Monoclinic FeCo4 from first principles

The starting structure is that of Co (Fm-3m), with 1/5 of the Co replaced by Fe in one ordered arrangement.

We optimised the atoms and lattice with plane-wave PBEsol in VASP, keeping the symmetry. For comparison we relaxed it with the machine-learned potential PET-OMat-S.

Computing times, on virtual CPUs of a shared server
Method | k-points | One run
PBEsol (VASP) | 17×17×17 | 5.6 min on 16 CPUs
PET-OMat-S | n/a | under 1 s on 1 CPU
One run is the wall time to compute the 5-atom cell from scratch, at fixed geometry with those k-points, plus any analysis of its bands, orbitals and charges, which differs between methods.

The density of states is a broadened average over interpolated bands, and can be 20% or more from the value at the Fermi level itself. Bulk FeCo4 was computed with parallel spins. At its relaxed geometry under PBEsol, one antiparallel start ends about 115 meV per magnetic atom higher, and no other order was tried.

data_FeCo4
_symmetry_space_group_name_H-M 'C2/m'
_symmetry_Int_Tables_number 12
_cell_length_a 8.142
_cell_length_b 2.463
_cell_length_c 6.032
_cell_angle_alpha 90
_cell_angle_beta 119.28
_cell_angle_gamma 90
loop_
_atom_site_label
_atom_site_fract_x
_atom_site_fract_y
_atom_site_fract_z
Fe1 0 0 0.5
Co1 0.1958 0 0.2964
Co2 0.3977 0 0.0946

Property | PBEsol | PET-OMat-S
Formation energy (eV/atom) | 0.030 | 0.019
Spin moment per atom (μB) | 1.77 | n/a
Volume per atom (Å³) | 10.55 | 11.04
Bulk modulus (GPa) | n/a | 173
Density of states at E_F (states/eV per atom) | 1.00 | n/a

It has no band gap in PBEsol, and the states at the Fermi level are mainly Co d.

At 0 K, PET-OMat-S finds no imaginary vibration in a supercell of 80 atoms. In PBEsol it is unstable against its elements.